Relaxed structures: Gd2CuPtAl8Ge4

In Gd2CuPtAl8Ge4, every Cu atom was replaced by Ag or Hg. Each began in the structure of Gd2CuPtAl8Ge4, and the atoms and the lattice relaxed within its symmetry.

Gd2CuPtAl8Ge4 (C2/m), spin-polarized, relaxed in HSE06:
{"group": "C2/m", "cell": {"a": 20.872, "b": 4.155, "c": 7.185, "beta": 96.64}, "sites": [["Al", "4i", 0.035, 0.5, 0.3471], ["Al", "4i", 0.0361, 0, 0.8444], ["Al", "4i", 0.1187, 0, 0.5392], ["Al", "4i", 0.121, 0.5, 0.0391], ["Cu", "2c", 0, 0, 0.5], ["Gd", "4i", 0.2487, 0, 0.2496], ["Ge", "4i", 0.164, 0.5, 0.3903], ["Ge", "4i", 0.1656, 0, 0.8853], ["Pt", "2b", 0, 0.5, 0]]}

Gd2AgPtAl8Ge4 (C2/m), spin-polarized, relaxed in r2SCAN:
{"group": "C2/m", "cell": {"a": 21.016, "b": 4.19, "c": 7.249, "beta": 96.7}, "sites": [["Ag", "2c", 0, 0, 0.5], ["Al", "4i", 0.0379, 0, 0.8539], ["Al", "4i", 0.0381, 0.5, 0.3394], ["Al", "4i", 0.1209, 0.5, 0.038], ["Al", "4i", 0.1238, 0, 0.5417], ["Gd", "4i", 0.25, 0, 0.2497], ["Ge", "4i", 0.1655, 0.5, 0.3876], ["Ge", "4i", 0.1659, 0, 0.8884], ["Pt", "2b", 0, 0.5, 0]]}

Gd2AgPtAl8Ge4 (C2/m), spin-polarized, relaxed in HSE06:
{"group": "C2/m", "cell": {"a": 21.012, "b": 4.196, "c": 7.256, "beta": 96.72}, "sites": [["Ag", "2c", 0, 0, 0.5], ["Al", "4i", 0.0378, 0, 0.8548], ["Al", "4i", 0.0379, 0.5, 0.3388], ["Al", "4i", 0.1209, 0.5, 0.0377], ["Al", "4i", 0.1241, 0, 0.5418], ["Gd", "4i", 0.2499, 0.5, 0.7502], ["Ge", "4i", 0.1655, 0.5, 0.3874], ["Ge", "4i", 0.1661, 0, 0.8886], ["Pt", "2b", 0, 0.5, 0]]}

Gd2HgPtAl8Ge4 (C2/m), spin-polarized, relaxed in r2SCAN:
{"group": "C2/m", "cell": {"a": 20.92, "b": 4.21, "c": 7.343, "beta": 96.74}, "sites": [["Al", "4i", 0.0388, 0.5, 0.3594], ["Al", "4i", 0.0393, 0, 0.8308], ["Al", "4i", 0.1218, 0, 0.5377], ["Al", "4i", 0.1281, 0.5, 0.0457], ["Gd", "4i", 0.2497, 0.5, 0.7489], ["Ge", "4i", 0.1653, 0, 0.8878], ["Ge", "4i", 0.1661, 0.5, 0.3896], ["Hg", "2b", 0, 0.5, 0], ["Pt", "2c", 0, 0, 0.5]]}

Gd2HgPtAl8Ge4 (C2/m), spin-polarized, relaxed in HSE06:
{"group": "C2/m", "cell": {"a": 20.903, "b": 4.215, "c": 7.354, "beta": 96.75}, "sites": [["Al", "4i", 0.0384, 0, 0.8596], ["Al", "4i", 0.0389, 0.5, 0.3302], ["Al", "4i", 0.1217, 0.5, 0.0375], ["Al", "4i", 0.1282, 0, 0.5458], ["Gd", "4i", 0.2497, 0, 0.2489], ["Ge", "4i", 0.1653, 0.5, 0.3877], ["Ge", "4i", 0.1662, 0, 0.8897], ["Hg", "2c", 0, 0, 0.5], ["Pt", "2b", 0, 0.5, 0]]}
